Relaxed structures: GeSi3C3Sn

The amount of P in GeSi3C3Sn was varied, by putting it in place of one Si atom (next to 2 C) in cells of 32 and 16 atoms. In each cell the atoms and the lattice relaxed.

GeSi3C3Sn (Cm), relaxed in PBE (VASP):
{"group": "Cm", "cell": {"a": 11.115, "b": 3.343, "c": 6.119, "beta": 99.22}, "sites": [["C", "2a", 0.2358, 0.5, 0.1953], ["C", "2a", 0.2556, 0, 0.7933], ["C", "2a", 0.4963, 0.5, 0.9996], ["Ge", "2a", 0.0149, 0.5, 0.4993], ["Si", "2a", 0.0639, 0.5, 0.1413], ["Si", "2a", 0.0817, 0, 0.7513], ["Si", "2a", 0.3176, 0.5, 0.9416], ["Sn", "2a", 0.2842, 0, 0.4283]]}

P substituting for Si (next to 2 C) in GeSi3C3Sn (Cm), 8.33% P, relaxed in PBE (VASP):
32
Lattice="-5.5331 -5.0743 0.0054 -4.5244 1.6955 -6.0096 6.5338 -1.6784 -6.0025" pbc="T T T"
C -1.033 -3.369 -10.767
Si 0.857 0.004 -10.519
Ge -4.208 -3.387 -9.045
Ge 1.331 -1.666 -9.012
Sn -1.705 -3.368 -8.571
Sn -1.707 0.005 -8.579
C -1.415 -5.067 -7.185
C -6.945 -3.381 -7.177
C -1.409 -1.677 -7.18
Si 0.437 -5.079 -6.854
Si -5.088 -3.362 -6.852
Si 0.444 -1.664 -6.853
Si -5.096 -0.015 -6.851
C -4.475 -5.042 -6.008
C 0.996 -3.373 -5.955
C -4.478 -1.693 -6.001
C -4.488 1.68 -6.026
Si -2.553 -5.078 -5.656
Si -8.103 -3.379 -5.653
Si -2.552 -1.665 -5.654
Si 2.96 -3.378 -5.628
C -1.968 -3.372 -4.753
C 3.487 -1.688 -4.77
C -2.037 0.018 -4.776
P -0.123 -3.371 -4.46
Si -5.67 -1.684 -4.484
Si -0.145 0.022 -4.512
Ge -5.198 -3.379 -3.011
Ge 0.311 -1.66 -3.035
Sn -2.718 -3.386 -2.554
Sn -2.717 -0.009 -2.574
C -2.431 -1.697 -1.163

P substituting for Si (next to 2 C) in GeSi3C3Sn (Cm), 16.7% P, relaxed in PBE (VASP):
16
Lattice="5.4883 1.6835 -0.003 -0.0032 6.7441 0.0078 -1.0024 -3.3647 6.0524" pbc="T T T"
C 0.003 3.381 0.041
Si 1.957 3.36 0.366
Si 1.95 6.755 0.351
C 2.456 1.683 1.231
C 2.528 5.058 1.246
Si 4.338 1.683 1.489
P 4.371 5.058 1.548
Ge 4.806 0.023 3.004
Ge 4.795 3.344 3.007
Sn 1.812 1.701 3.462
Sn 1.827 5.058 3.474
C 2.063 0.009 4.874
C 2.074 3.377 4.882
Si 3.919 -0.011 5.203
Si 3.916 3.394 5.202
C -0.965 3.371 6.052
